Relaxed structures: MoReS3Se

In MoReS3Se, every Mo atom was replaced by Hf or W. Each began in the structure of MoReS3Se, and the atoms and the lattice relaxed within its symmetry.

MoReS3Se (P3m1), spin-polarized, unstable to distortion according to a learned potential, relaxed in PBE+D3(BJ) (VASP):
{"group": "P3m1", "cell": {"a": 3.212, "c": 12.01}, "sites": [["Mo", "1c", "2/3", "1/3", 0.2422], ["Re", "1b", "1/3", "2/3", 0.7528], ["S", "1b", "1/3", "2/3", 0.1148], ["S", "1c", "2/3", "1/3", 0.6269], ["S", "1c", "2/3", "1/3", 0.8782], ["Se", "1b", "1/3", "2/3", 0.3851]]}

HfReS3Se (P3m1), held on the lattice of MoReS3Se, relaxed in PBE+D3(BJ) (VASP):
{"group": "P3m1", "cell": {"a": 3.212, "c": 12.011}, "sites": [["Hf", "1c", "2/3", "1/3", 0.2406], ["Re", "1b", "1/3", "2/3", 0.7527], ["S", "1b", "1/3", "2/3", 0.1057], ["S", "1c", "2/3", "1/3", 0.6271], ["S", "1c", "2/3", "1/3", 0.8774], ["Se", "1b", "1/3", "2/3", 0.3964]]}
